Relaxed structures from a DFT study of Na on Ge's site in GeSi (F-43m)

They can include metastable forms and reference structures, such as a clean host or a free molecule. Learned potentials proposed many of the starting structures, and made any amorphous part.

A periodic cell (Ge26NaSi27, charge -3), relaxed in r2SCAN:
54
Lattice="-8.3202 0 8.3202 0 8.3202 8.3202 -8.3202 8.3202 0" pbc="T T T"
Ge -5.515 2.819 2.734
Ge -2.772 0.07 2.781
Ge -8.255 5.506 2.781
Si -4.125 4.237 4.114
Si -6.898 7.005 4.079
Si -9.659 9.786 4.108
Ge -2.747 2.82 5.508
Ge -11.073 5.542 5.531
Ge -5.516 5.622 5.513
Ge -8.304 8.35 5.502
Ge -8.309 2.745 5.58
Si -6.884 4.197 6.886
Si -9.691 6.963 6.905
Si -4.078 7.002 6.894
Si -6.892 9.739 6.895
Si -12.485 9.755 6.886
Si -9.641 12.533 6.865
Ge -10.985 2.761 8.231
Ge -5.575 2.751 8.317
Ge -2.77 5.51 8.252
Ge -8.289 5.565 8.291
Ge -5.498 8.347 8.303
Ge -11.093 8.355 8.28
Ge -8.292 11.119 8.288
Na -8.934 15.888 8.991
Si -15.476 9.619 9.402
Si -6.876 12.538 9.636
Si -9.699 4.197 9.693
Si -12.519 6.995 9.671
Si -6.898 6.958 9.691
Si -9.681 9.721 9.681
Si -4.103 9.779 9.658
Si -12.473 12.456 9.672
Si -10.534 14.406 10.536
Ge -8.239 2.783 11.002
Ge -13.936 8.471 10.963
Ge -11.067 5.644 11.05
Ge -8.279 8.352 11.089
Ge -11.082 11.07 11.09
Ge -13.836 13.864 11.077
Si -15.255 12.503 12.442
Si -9.682 6.991 12.501
Si -12.458 9.662 12.465
Si -6.884 9.756 12.478
Si -9.668 12.453 12.489
Si -12.464 15.285 12.474
Ge -13.816 11.126 13.82
Ge -10.956 8.468 13.934
Ge -16.539 13.942 13.858
Ge -13.888 16.623 13.886
Si -12.438 12.497 15.266
Si -15.389 15.473 15.357
Si -9.363 9.582 15.478
Ge -13.879 13.951 16.524

A periodic cell (Ge26NaSi27, charge -1), relaxed in r2SCAN:
54
Lattice="-8.3202 0 8.3202 0 8.3202 8.3202 -8.3202 8.3202 0" pbc="T T T"
Ge -2.736 0.332 2.713
Ge -5.567 2.892 2.739
Ge -8.368 5.525 2.886
Si -4.152 4.265 4.134
Si -6.936 7.01 4.123
Si -9.645 9.863 4.176
Ge -5.56 5.613 5.536
Ge -8.332 8.363 5.53
Ge -2.759 2.897 5.551
Ge -11.036 5.483 5.567
Si -6.909 4.158 6.898
Si -9.697 6.953 6.919
Si -4.146 7.006 6.915
Si -12.445 9.732 6.864
Si -6.941 9.762 6.922
Si -9.687 12.593 6.962
Ge -11.011 2.792 8.242
Ge -5.659 2.626 8.27
Ge -8.302 5.548 8.29
Ge -13.848 5.614 8.287
Ge -11.089 8.346 8.294
Ge -5.551 8.36 8.31
Ge -8.334 11.142 8.32
Ge -2.925 5.507 8.356
Na -8.71 15.518 8.551
Si -15.543 9.505 9.433
Si -4.196 9.859 9.621
Si -12.594 12.316 9.647
Si -9.712 4.203 9.699
Si -6.929 6.949 9.686
Si -12.507 7.016 9.712
Si -9.708 9.732 9.702
Si -6.975 12.594 9.672
Si -10.478 14.772 10.463
Ge -8.26 2.781 10.988
Ge -5.577 5.477 11.026
Ge -13.963 8.456 11.001
Ge -11.076 5.638 11.069
Ge -8.3 8.344 11.081
Ge -11.117 11.072 11.113
Si -12.202 15.044 12.189
Si -6.873 9.731 12.438
Si -9.715 7.013 12.501
Si -12.489 9.663 12.478
Si -15.27 12.478 12.459
Si -9.652 12.34 12.569
Ge -5.347 8.315 13.661
Ge -13.853 11.111 13.839
Ge -8.285 5.621 13.851
Ge -11.015 8.451 13.947
Ge -8.282 10.973 13.947
Si -15.023 15.328 15.039
Si -12.477 12.483 15.254
Si -9.466 9.556 15.498

A periodic cell (Ge26NaSi27, charge -1, atomic moments summing to 0.9 μB), relaxed in r2SCAN:
54
Lattice="-8.3202 0 8.3202 0 8.3202 8.3202 -8.3202 8.3202 0" pbc="T T T"
Ge -2.788 0.096 2.768
Ge -5.534 2.81 2.751
Ge -8.269 5.496 2.819
Si -4.146 4.229 4.122
Si -6.912 7.002 4.109
Si -9.669 9.774 4.127
Ge -5.518 0.039 5.502
Ge -2.775 2.811 5.51
Ge -5.542 5.596 5.519
Ge -8.32 8.345 5.512
Ge -8.326 2.731 5.605
Si -6.914 4.188 6.897
Si -9.701 6.959 6.907
Si -4.132 7.005 6.885
Si -6.919 9.736 6.897
Si -12.484 9.753 6.911
Si -9.673 12.506 6.886
Ge -2.831 5.504 8.236
Ge -5.608 2.743 8.311
Ge -11.022 2.77 8.26
Ge -13.83 5.569 8.278
Ge -8.312 5.562 8.293
Ge -11.1 8.343 8.287
Ge -5.536 8.343 8.297
Ge -8.317 11.105 8.294
Na -8.706 15.794 8.724
Si -15.44 9.636 9.491
Si -4.149 9.771 9.648
Si -9.717 4.198 9.694
Si -12.512 7 9.695
Si -6.925 6.958 9.684
Si -9.705 9.721 9.688
Si -12.513 12.441 9.673
Si -6.913 12.507 9.655
Si -10.384 14.596 10.358
Ge -8.282 2.781 11.008
Ge -13.932 8.449 11.001
Ge -11.085 5.623 11.058
Ge -5.54 5.551 11.065
Ge -8.306 8.342 11.082
Ge -11.099 11.088 11.09
Si -15.253 12.476 12.43
Si -12.46 15.272 12.449
Si -9.719 6.998 12.487
Si -12.477 9.686 12.466
Si -6.928 9.752 12.468
Si -9.678 12.427 12.513
Ge -8.299 5.572 13.805
Ge -13.846 11.114 13.828
Ge -11.077 13.864 13.845
Ge -11.01 8.448 13.918
Si -15.156 15.229 15.133
Si -12.445 12.472 15.24
Si -9.488 9.615 15.442

A periodic cell (Ge26NaSi27, charge -2, atomic moments summing to 0.5 μB), relaxed in r2SCAN:
54
Lattice="-8.3202 0 8.3202 0 8.3202 8.3202 -8.3202 8.3202 0" pbc="T T T"
Ge -2.738 0.206 2.724
Ge -5.541 2.844 2.741
Ge -8.323 5.503 2.834
Si -4.142 4.247 4.124
Si -6.926 6.999 4.099
Si -9.651 9.827 4.13
Ge -2.76 2.845 5.521
Ge -11.055 5.512 5.543
Ge -5.545 5.611 5.522
Ge -8.324 8.356 5.509
Si -6.905 4.172 6.89
Si -9.699 6.959 6.908
Si -4.122 6.998 6.904
Si -12.479 9.733 6.863
Si -6.924 9.748 6.906
Si -9.681 12.549 6.91
Ge -11.009 2.787 8.236
Ge -5.629 2.673 8.283
Ge -2.861 5.494 8.302
Ge -13.858 5.607 8.266
Ge -8.3 5.558 8.286
Ge -11.097 8.353 8.282
Ge -5.528 8.356 8.305
Ge -8.32 11.129 8.301
Na -8.818 15.686 8.758
Si -15.514 9.556 9.424
Si -4.148 9.822 9.635
Si -12.556 12.372 9.644
Si -9.71 4.205 9.693
Si -12.514 7.01 9.694
Si -6.919 6.955 9.686
Si -9.703 9.729 9.692
Si -6.93 12.551 9.663
Si -10.524 14.583 10.504
Ge -8.255 2.789 10.992
Ge -5.547 5.511 11.041
Ge -13.953 8.46 10.989
Ge -11.077 5.641 11.06
Ge -8.293 8.35 11.084
Ge -11.111 11.08 11.1
Si -12.304 15.16 12.293
Si -15.26 12.494 12.442
Si -9.707 7.006 12.498
Si -12.481 9.669 12.473
Si -6.878 9.733 12.467
Si -9.66 12.385 12.537
Ge -13.758 16.603 13.746
Ge -8.277 5.604 13.841
Ge -13.844 11.121 13.831
Ge -11.001 8.455 13.937
Ge -8.3 11.009 13.924
Si -15.183 15.365 15.17
Si -12.462 12.495 15.251
Si -9.44 9.575 15.485

A periodic cell (Ge26NaSi27, charge -1), relaxed in r2SCAN:
54
Lattice="-8.3202 0 8.3202 0 8.3202 8.3202 -8.3202 8.3202 0" pbc="T T T"
Ge -2.72 0.32 2.719
Ge -5.556 2.891 2.749
Ge -8.347 5.527 2.893
Si -4.141 4.267 4.139
Si -6.924 7.018 4.131
Si -9.636 9.865 4.179
Ge -13.673 8.321 5.359
Ge -5.546 5.619 5.54
Ge -8.322 8.37 5.537
Ge -8.277 2.66 5.638
Ge -2.751 2.894 5.556
Ge -11.029 5.493 5.573
Si -6.902 4.17 6.904
Si -9.69 6.961 6.925
Si -4.133 7.013 6.92
Si -12.443 9.739 6.875
Si -6.929 9.766 6.928
Si -9.677 12.591 6.962
Ge -5.644 2.649 8.279
Ge -11.002 2.797 8.252
Ge -2.902 5.514 8.348
Ge -13.847 5.62 8.293
Ge -8.294 5.559 8.297
Ge -11.081 8.355 8.301
Ge -5.537 8.365 8.317
Ge -8.323 11.145 8.323
Na -8.667 15.596 8.638
Si -15.51 9.546 9.47
Si -4.181 9.86 9.633
Si -12.577 12.338 9.649
Si -9.705 4.214 9.705
Si -12.503 7.025 9.714
Si -6.92 6.96 9.691
Si -9.701 9.742 9.708
Si -6.963 12.592 9.679
Si -10.471 14.746 10.472
Ge -8.253 2.8 11.003
Ge -5.564 5.493 11.031
Ge -13.949 8.465 11.013
Ge -11.072 5.648 11.073
Ge -8.293 8.353 11.086
Ge -11.108 11.088 11.118
Si -12.199 15.063 12.203
Si -6.87 9.738 12.449
Si -9.709 7.023 12.505
Si -12.477 9.677 12.486
Si -15.259 12.492 12.465
Si -9.641 12.351 12.576
Ge -13.846 11.123 13.847
Ge -8.286 5.622 13.851
Ge -11.008 8.462 13.952
Si -15.027 15.316 15.036
Si -12.467 12.491 15.264
Si -9.464 9.561 15.502

A periodic cell (Ge26NaSi27, charge -1), relaxed in r2SCAN:
54
Lattice="-8.3202 0 8.3202 0 8.3202 8.3202 -8.3202 8.3202 0" pbc="T T T"
Ge -2.818 5.548 2.747
Ge -0.079 2.831 2.808
Ge -5.521 8.309 2.81
Si -4.219 4.152 4.113
Si -6.978 6.928 4.121
Si -9.755 9.675 4.118
Ge -2.838 2.738 5.485
Ge -5.588 5.55 5.513
Ge -8.36 8.306 5.524
Ge -5.571 11.07 5.54
Ge -0.071 5.551 5.593
Ge -2.721 8.352 5.634
Si -7.004 4.15 6.859
Si -9.752 6.915 6.908
Si -4.169 6.912 6.911
Si -12.531 9.661 6.868
Si -6.968 9.691 6.921
Si -9.789 12.444 6.905
Ge -5.594 2.759 8.187
Ge -8.36 5.523 8.3
Ge -2.849 5.471 8.315
Ge -11.14 8.307 8.296
Ge -5.577 8.285 8.294
Ge -8.372 11.076 8.293
Ge -5.612 13.86 8.277
Na -16.087 8.828 9.1
Si -4.18 9.701 9.649
Si -9.736 15.135 9.611
Si -9.776 4.144 9.67
Si -12.537 6.922 9.68
Si -6.98 6.923 9.691
Si -9.742 9.688 9.692
Si -12.607 12.362 9.739
Si -6.968 12.456 9.683
Si -14.458 10.549 10.486
Ge -2.779 8.295 11.006
Ge -5.613 5.529 11.091
Ge -8.375 8.287 11.09
Ge -11.121 11.05 11.104
Ge -5.59 11.052 11.058
Ge -8.369 13.836 11.067
Si -9.77 6.924 12.499
Si -12.449 9.649 12.544
Si -7.003 9.706 12.467
Si -15.312 12.481 12.519
Si -9.739 12.459 12.471
Si -12.534 15.235 12.45
Ge -11.146 13.848 13.839
Ge -5.666 8.287 13.873
Ge -8.433 11.04 13.868
Si -12.506 12.456 15.253
Si -15.414 15.255 15.337
Si -9.55 9.547 15.396
Ge -11.085 11.034 16.55

A periodic cell (Ge26NaSi27, charge -2, atomic moments summing to 0.6 μB), relaxed in r2SCAN:
54
Lattice="-8.3202 0 8.3202 0 8.3202 8.3202 -8.3202 8.3202 0" pbc="T T T"
Ge -5.505 2.823 2.842
Ge -8.294 5.578 2.885
Ge -11.056 8.351 2.861
Si -6.863 7.059 4.136
Si -4.13 4.25 4.226
Si -9.654 9.768 4.207
Ge -11.064 5.559 5.612
Ge -5.547 5.646 5.58
Ge -8.295 8.337 5.59
Ge -13.815 8.353 5.618
Ge -11.071 11.152 5.604
Ge -8.269 2.827 5.654
Si -6.838 4.198 7.02
Si -9.674 6.959 7.002
Si -4.137 7.006 6.972
Si -6.913 9.749 6.978
Si -12.47 9.77 7.022
Si -9.674 12.521 7
Na -1.283 7.073 7.08
Ge -11.02 2.83 8.405
Ge -13.793 5.583 8.384
Ge -8.29 5.557 8.383
Ge -11.086 8.338 8.38
Ge -5.518 8.372 8.386
Ge -8.281 11.136 8.392
Ge -14.002 10.966 8.48
Ge -11.125 13.871 8.487
Si -16.285 8.601 8.711
Si -12.538 12.428 9.747
Si -9.65 4.198 9.839
Si -6.907 6.971 9.766
Si -12.539 7.064 9.813
Si -9.696 9.749 9.76
Si -4.107 9.755 9.775
Si -6.898 12.548 9.777
Si -9.595 15.357 9.816
Ge -14.24 8.627 10.761
Ge -16.509 10.966 11.002
Ge -11.095 5.644 11.129
Ge -13.851 13.87 11.148
Ge -8.285 8.373 11.155
Ge -11.114 11.097 11.162
Si -12.629 9.652 12.369
Si -9.702 7.007 12.535
Si -15.255 12.434 12.464
Si -9.691 12.47 12.548
Si -12.459 15.267 12.538
Si -6.895 9.759 12.563
Ge -11.126 8.552 13.866
Ge -13.833 11.104 13.883
Ge -16.509 13.878 13.873
Si -12.45 12.474 15.308
Si -15.187 15.363 15.399
Si -9.536 9.751 15.46

A periodic cell (Ge26NaSi27, charge -3), relaxed in r2SCAN:
54
Lattice="-8.3202 0 8.3202 0 8.3202 8.3202 -8.3202 8.3202 0" pbc="T T T"
Ge -5.576 2.813 2.776
Si -6.964 6.992 4.075
Si -9.729 9.763 4.127
Si -4.194 4.232 4.164
Ge -5.521 0.066 5.529
Ge -2.8 2.817 5.544
Ge -5.584 5.644 5.533
Ge -8.345 8.351 5.513
Ge -0.081 5.532 5.552
Si -6.937 4.2 6.907
Si -9.72 6.955 6.916
Si -4.136 6.987 6.921
Si -6.944 9.72 6.924
Si -12.513 9.785 6.958
Si -9.776 12.529 6.977
Ge -10.987 2.692 8.342
Ge -8.333 5.566 8.326
Ge -11.119 8.345 8.306
Ge -5.539 8.352 8.331
Ge -8.342 11.117 8.312
Ge -5.477 13.782 8.322
Ge -5.616 2.799 8.367
Ge -2.789 5.613 8.388
Si -15.529 9.676 9.483
Si -9.624 15.467 9.528
Si -9.72 4.194 9.749
Si -12.544 6.991 9.701
Si -6.933 6.961 9.715
Si -9.729 9.735 9.72
Si -4.148 9.742 9.74
Si -12.506 12.505 9.69
Si -6.977 12.534 9.716
Ge -13.984 8.466 10.982
Ge -8.425 13.945 11.031
Ge -11.112 5.619 11.098
Ge -5.542 5.558 11.1
Ge -8.323 8.345 11.12
Ge -16.595 11.112 11.089
Ge -11.124 11.119 11.117
Ge -11.057 16.62 11.062
Si -9.741 7.006 12.538
Si -12.475 9.649 12.471
Si -6.963 9.773 12.517
Si -15.236 12.51 12.52
Si -9.66 12.475 12.491
Si -12.463 15.275 12.488
Ge -13.833 11.062 13.858
Ge -11.081 13.833 13.86
Ge -11.008 8.468 13.988
Ge -8.392 11.057 13.967
Si -14.442 14.41 14.381
Si -12.385 12.382 15.287
Si -9.41 9.506 15.625
Na -15.848 15.849 16.141

A periodic cell (Ge26NaSi27, charge -3), relaxed in r2SCAN:
54
Lattice="-8.3202 0 8.3202 0 8.3202 8.3202 -8.3202 8.3202 0" pbc="T T T"
Na -7.114 7.119 1.208
Si -4.216 4.252 4.103
Si -6.983 7.01 4.098
Si -9.765 9.755 4.097
Ge -2.831 2.829 5.489
Ge -5.592 5.637 5.509
Ge -8.376 8.369 5.505
Si -6.994 4.185 6.822
Si -9.741 6.961 6.9
Si -4.157 7.029 6.863
Si -6.963 9.736 6.905
Si -12.536 9.753 6.879
Si -9.756 12.544 6.884
Ge -5.602 2.841 8.263
Ge -8.363 5.539 8.279
Ge -2.853 5.577 8.288
Ge -5.578 8.334 8.302
Ge -11.132 8.366 8.271
Ge -8.375 11.128 8.268
Si -15.455 9.793 9.499
Si -9.808 15.431 9.537
Si -9.825 4.182 9.638
Si -6.998 12.547 9.645
Si -6.973 6.934 9.673
Si -12.544 7.009 9.661
Si -9.735 9.735 9.684
Si -4.206 9.787 9.666
Si -12.491 12.464 9.701
Ge -8.38 2.841 11.029
Ge -11.13 5.636 11.047
Ge -5.605 11.165 11.037
Ge -5.573 5.541 11.067
Ge -8.341 8.334 11.072
Ge -2.861 8.342 11.057
Ge -13.877 8.548 11.086
Ge -11.097 11.093 11.13
Ge -8.508 13.879 11.084
Si -6.968 9.785 12.44
Si -9.783 7.027 12.489
Si -15.264 12.465 12.463
Si -12.482 15.222 12.472
Si -12.364 9.654 12.601
Si -9.645 12.374 12.584
Ge -8.352 5.578 13.787
Ge -5.571 8.34 13.778
Ge -13.839 11.093 13.86
Ge -11.092 13.809 13.868
Ge -8.413 10.832 14.065
Ge -10.811 8.523 14.161
Si -15.415 15.433 15.146
Si -12.387 12.378 15.309
Si -8.796 8.781 16.15
Ge -10.905 10.829 16.534
Ge -13.878 13.88 16.455

A periodic cell (Ge63NaSi64, charge -3), relaxed in r2SCAN:
128
Lattice="-11.0936 0 11.0936 0 11.0936 11.0936 -11.0936 11.0936 0" pbc="T T T"
Ge -2.795 0.059 2.803
Ge -5.538 2.775 2.771
Ge -11.04 8.279 2.8
Si -9.69 9.753 4.125
Si -12.449 12.525 4.142
Si -4.156 4.176 4.157
Si -6.937 6.95 4.153
Ge -8.319 2.775 5.547
Ge -2.77 2.775 5.543
Ge -5.545 5.563 5.545
Ge -8.334 8.338 5.531
Ge -11.102 11.096 5.535
Ge -11.089 16.633 5.551
Si -6.931 4.175 6.932
Si -9.712 6.938 6.922
Si -4.152 6.949 6.936
Si -12.487 9.71 6.933
Si -6.931 9.704 6.932
Si -15.262 12.485 6.929
Si -9.706 12.48 6.926
Si -12.487 15.257 6.939
Ge -5.547 2.775 8.321
Ge -8.318 5.566 8.321
Ge -11.094 8.321 8.319
Ge -5.529 8.338 8.333
Ge -13.871 11.097 8.32
Ge -8.316 11.094 8.321
Ge -11.091 13.864 8.319
Ge -13.862 16.65 8.33
Si -9.696 4.159 9.699
Si -12.478 6.931 9.709
Si -6.918 6.938 9.714
Si -15.263 9.711 9.705
Si -9.705 9.71 9.708
Si -4.123 9.749 9.691
Si -18.05 12.488 9.698
Si -12.48 12.483 9.707
Si -6.921 12.479 9.71
Si -15.262 15.26 9.71
Si -9.703 15.255 9.706
Si -12.436 18.046 9.671
Ge -2.793 8.278 11.039
Ge -11.093 5.537 11.098
Ge -13.871 8.321 11.092
Ge -8.316 8.321 11.097
Ge -16.66 11.095 11.089
Ge -11.096 11.09 11.099
Ge -5.531 11.093 11.104
Ge -19.466 13.822 11.114
Ge -13.869 13.865 11.093
Ge -8.315 13.864 11.094
Ge -16.667 16.604 11.118
Ge -11.092 16.642 11.092
Ge -5.547 16.632 11.09
Na -11.712 21.472 11.744
Si -20.988 12.368 12.271
Si -9.674 18.05 12.437
Si -12.485 4.147 12.487
Si -15.267 6.943 12.482
Si -9.704 6.931 12.483
Si -18.077 9.722 12.467
Si -12.486 9.707 12.488
Si -6.928 9.707 12.489
Si -15.263 12.48 12.477
Si -9.703 12.482 12.483
Si -4.137 12.52 12.453
Si -18.065 15.213 12.47
Si -12.48 15.25 12.482
Si -6.936 15.259 12.489
Si -15.257 18.011 12.469
Si -13.309 19.969 13.309
Ge -19.479 11.188 13.781
Ge -22.119 13.849 13.817
Ge -13.86 5.561 13.86
Ge -16.659 8.349 13.852
Ge -11.089 8.321 13.873
Ge -13.872 11.099 13.873
Ge -8.314 11.095 13.875
Ge -16.655 13.855 13.875
Ge -11.09 13.864 13.872
Ge -19.416 16.625 13.872
Ge -13.868 16.625 13.874
Ge -8.331 16.653 13.862
Ge -16.632 19.407 13.87
Si -18.045 12.45 15.238
Si -18.027 18.025 15.247
Si -12.481 6.941 15.267
Si -15.262 9.713 15.262
Si -9.703 9.711 15.265
Si -12.474 12.478 15.266
Si -6.925 12.486 15.264
Si -20.817 15.249 15.251
Si -15.253 15.236 15.26
Si -9.709 15.261 15.263
Si -12.464 18.009 15.265
Si -15.256 20.817 15.262
Ge -16.643 11.107 16.647
Ge -19.409 13.861 16.628
Ge -16.64 16.633 16.643
Ge -19.406 19.403 16.643
Ge -13.867 19.405 16.64
Ge -13.852 8.347 16.656
Ge -11.087 11.093 16.663
Ge -13.868 13.853 16.661
Ge -11.115 16.603 16.672
Ge -16.667 22.171 16.671
Si -18.024 15.238 18.031
Si -20.802 18.022 18.019
Si -15.245 18.023 18.034
Si -12.468 9.719 18.075
Si -15.232 12.446 18.051
Si -9.695 12.489 18.051
Si -12.466 15.211 18.071
Si -18.056 20.808 18.059
Ge -16.619 13.859 19.415
Ge -19.404 16.637 19.409
Ge -13.867 16.623 19.424
Ge -22.098 19.449 19.432
Ge -16.642 19.402 19.411
Ge -13.775 11.185 19.484
Ge -11.109 13.82 19.471
Ge -19.459 22.151 19.46
Si -15.242 15.242 20.826
Si -18.019 18.024 20.809
Si -20.932 20.951 20.92
Si -12.252 12.353 20.993
Ge -13.804 13.837 22.123
Ge -19.438 19.456 22.097

A periodic cell (Ge63NaSi64, charge -3), relaxed in r2SCAN:
128
Lattice="-11.0936 0 11.0936 0 11.0936 11.0936 -11.0936 11.0936 0" pbc="T T T"
Ge -2.79 0.063 2.792
Ge -8.325 5.556 2.769
Ge -11.034 8.296 2.804
Si -9.668 9.74 4.141
Si -12.441 12.514 4.135
Si -4.151 4.161 4.155
Si -6.931 6.94 4.159
Ge -5.544 5.548 5.548
Ge -13.863 8.326 5.54
Ge -8.331 8.324 5.545
Ge -11.093 11.093 5.535
Ge -13.859 13.858 5.54
Ge -5.549 11.101 5.553
Ge -11.086 16.638 5.55
Si -6.934 4.161 6.937
Si -9.71 6.918 6.933
Si -4.156 6.941 6.934
Si -12.48 9.707 6.933
Si -6.929 9.695 6.931
Si -15.265 12.477 6.926
Si -9.704 12.481 6.925
Si -12.488 15.255 6.932
Ge -8.328 5.543 8.332
Ge -11.092 8.32 8.32
Ge -5.543 8.325 8.334
Ge -13.872 11.095 8.318
Ge -8.313 11.095 8.315
Ge -16.641 13.863 8.327
Ge -11.092 13.87 8.319
Ge -13.86 16.65 8.328
Si -9.707 4.133 9.711
Si -12.478 6.926 9.708
Si -6.928 6.918 9.713
Si -15.264 9.709 9.708
Si -9.702 9.707 9.705
Si -4.137 9.74 9.671
Si -18.052 12.484 9.707
Si -12.484 12.483 9.706
Si -6.922 12.481 9.706
Si -15.262 15.26 9.709
Si -9.704 15.262 9.707
Si -12.445 18.05 9.675
Ge -2.799 8.299 11.037
Ge -11.093 5.535 11.098
Ge -13.87 8.32 11.092
Ge -8.315 8.321 11.095
Ge -16.662 11.092 11.095
Ge -11.093 11.096 11.097
Ge -5.532 11.093 11.095
Ge -19.468 13.814 11.132
Ge -13.874 13.869 11.097
Ge -8.315 13.871 11.095
Ge -16.669 16.611 11.117
Ge -5.547 16.637 11.088
Ge -11.093 16.654 11.098
Na -11.717 21.52 11.731
Si -20.931 12.335 12.329
Si -4.132 12.514 12.444
Si -9.671 18.05 12.449
Si -12.471 4.12 12.475
Si -15.256 6.928 12.484
Si -9.703 6.928 12.482
Si -18.063 9.709 12.481
Si -12.483 9.706 12.486
Si -6.929 9.707 12.483
Si -15.266 12.477 12.481
Si -9.702 12.484 12.488
Si -18.063 15.215 12.467
Si -12.479 15.253 12.482
Si -6.928 15.254 12.492
Si -15.259 18.024 12.458
Si -13.298 19.987 13.299
Ge -19.436 11.173 13.823
Ge -22.099 13.839 13.814
Ge -13.849 5.536 13.851
Ge -16.648 8.334 13.854
Ge -11.089 8.321 13.873
Ge -13.872 11.099 13.875
Ge -8.314 11.096 13.875
Ge -16.648 13.872 13.875
Ge -11.095 13.871 13.876
Ge -5.535 13.858 13.862
Ge -19.41 16.632 13.873
Ge -13.861 16.654 13.862
Ge -16.631 19.42 13.868
Si -15.242 15.258 15.246
Si -12.481 6.928 15.258
Si -15.259 9.704 15.261
Si -9.703 9.709 15.266
Si -18.025 12.466 15.252
Si -12.477 12.477 15.268
Si -6.922 12.478 15.268
Si -20.815 15.252 15.25
Si -9.706 15.26 15.266
Si -18.027 18.034 15.251
Si -12.455 18.02 15.264
Si -15.251 20.827 15.254
Ge -19.408 13.873 16.631
Ge -8.324 13.863 16.644
Ge -16.638 16.643 16.64
Ge -13.851 8.334 16.65
Ge -11.091 11.092 16.663
Ge -13.871 13.871 16.651
Ge -11.114 16.608 16.676
Ge -19.414 19.409 16.659
Ge -16.665 22.162 16.667
Si -15.248 12.466 18.028
Si -18.029 15.253 18.033
Si -20.824 18.031 18.037
Si -15.248 18.034 18.029
Si -12.476 9.709 18.065
Si -9.704 12.483 18.054
Si -12.463 15.212 18.07
Si -18.06 20.816 18.064
Ge -13.819 11.171 19.438
Ge -16.626 13.873 19.411
Ge -13.87 16.632 19.412
Ge -19.41 16.656 19.413
Ge -16.654 19.409 19.417
Ge -22.105 19.473 19.447
Ge -11.128 13.809 19.475
Ge -19.458 22.159 19.46
Si -15.245 15.252 20.819
Si -18.032 18.032 20.827
Si -12.325 12.328 20.938
Si -20.927 20.969 20.929
Ge -13.809 13.838 22.103
Ge -19.444 19.474 22.108

A periodic cell (Ge63NaSi64, charge -1), relaxed in r2SCAN:
128
Lattice="-11.0936 0 11.0936 0 11.0936 11.0936 -11.0936 11.0936 0" pbc="T T T"
Ge -2.788 0.053 2.785
Ge -11.031 8.277 2.787
Si -4.15 4.157 4.147
Si -6.926 6.931 4.144
Si -9.688 9.72 4.135
Si -12.454 12.497 4.144
Ge -5.537 5.545 5.535
Ge -8.314 8.323 5.524
Ge -11.091 11.084 5.531
Ge -13.86 13.858 5.534
Si -6.924 4.159 6.921
Si -9.701 6.929 6.91
Si -4.147 6.932 6.924
Si -12.477 9.698 6.924
Si -6.925 9.696 6.921
Si -15.257 12.471 6.917
Si -9.7 12.47 6.917
Si -12.479 15.244 6.924
Ge -11.076 2.755 8.333
Ge -8.303 5.564 8.3
Ge -11.082 8.316 8.305
Ge -5.529 8.324 8.311
Ge -13.863 11.091 8.304
Ge -8.31 11.087 8.307
Ge -16.63 13.862 8.307
Ge -11.085 13.858 8.307
Ge -13.858 16.633 8.313
Si -9.685 4.173 9.683
Si -12.47 6.93 9.694
Si -6.913 6.929 9.698
Si -15.251 9.705 9.694
Si -9.698 9.701 9.695
Si -4.137 9.72 9.685
Si -18.026 12.476 9.686
Si -12.476 12.473 9.694
Si -6.92 12.469 9.697
Si -9.699 15.245 9.697
Si -15.256 15.25 9.699
Si -12.45 18.02 9.675
Ge -2.789 8.277 11.028
Ge -8.335 2.756 11.074
Ge -11.084 5.541 11.081
Ge -13.861 8.318 11.079
Ge -8.308 8.316 11.079
Ge -16.643 11.089 11.079
Ge -11.087 11.089 11.084
Ge -5.533 11.084 11.088
Ge -13.864 13.86 11.08
Ge -8.309 13.857 11.083
Ge -16.657 16.611 11.096
Ge -11.088 16.63 11.086
Na -11.685 21.547 11.691
Si -20.871 12.469 12.364
Si -9.677 18.021 12.447
Si -12.477 4.164 12.474
Si -15.251 6.935 12.47
Si -9.697 6.931 12.467
Si -18.041 9.703 12.458
Si -12.475 9.702 12.471
Si -6.927 9.698 12.474
Si -15.251 12.472 12.466
Si -9.697 12.473 12.473
Si -4.146 12.497 12.451
Si -18.042 15.229 12.465
Si -12.474 15.236 12.472
Si -6.926 15.244 12.477
Si -15.25 18.009 12.457
Si -13.29 19.976 13.287
Ge -11.064 2.768 13.831
Ge -19.455 11.12 13.794
Ge -13.86 5.553 13.858
Ge -16.642 8.327 13.851
Ge -11.084 8.317 13.858
Ge -13.862 11.091 13.859
Ge -8.307 11.09 13.861
Ge -16.642 13.857 13.854
Ge -11.082 13.86 13.862
Ge -5.537 13.858 13.857
Ge -19.408 16.632 13.856
Ge -13.857 16.628 13.855
Ge -8.316 16.633 13.855
Ge -16.625 19.41 13.854
Si -12.473 6.935 15.249
Si -15.248 9.703 15.246
Si -9.696 9.703 15.247
Si -18.032 12.47 15.226
Si -12.469 12.472 15.249
Si -15.243 15.242 15.241
Si -20.794 15.253 15.242
Si -18.017 18.027 15.237
Si -12.46 18.009 15.248
Si -15.244 20.812 15.242
Si -6.919 12.47 15.255
Si -9.701 15.25 15.254
Ge -13.854 8.326 16.639
Ge -16.635 11.089 16.633
Ge -11.081 11.088 16.64
Ge -19.408 13.858 16.621
Ge -13.857 13.857 16.639
Ge -8.309 13.862 16.627
Ge -22.184 16.631 16.631
Ge -16.63 16.635 16.627
Ge -19.406 19.405 16.636
Ge -13.856 19.41 16.622
Ge -11.098 16.611 16.655
Ge -16.653 22.163 16.651
Si -12.461 9.702 18.037
Si -15.228 12.469 18.031
Si -9.689 12.476 18.023
Si -18.014 15.242 18.012
Si -12.468 15.228 18.04
Si -20.79 18.013 18.013
Si -15.24 18.027 18.015
Si -18.038 20.798 18.036
Ge -16.623 13.857 19.406
Ge -19.404 16.63 19.402
Ge -13.859 16.631 19.405
Ge -22.139 19.425 19.416
Ge -16.639 19.405 19.404
Ge -19.431 22.165 19.428
Ge -13.796 11.119 19.453
Si -15.244 15.252 20.791
Si -18.016 18.014 20.789
Si -20.841 20.862 20.835
Si -12.364 12.466 20.87
Ge -19.421 19.427 22.136
Ge -13.832 13.861 22.155
Ge -16.633 16.631 22.182
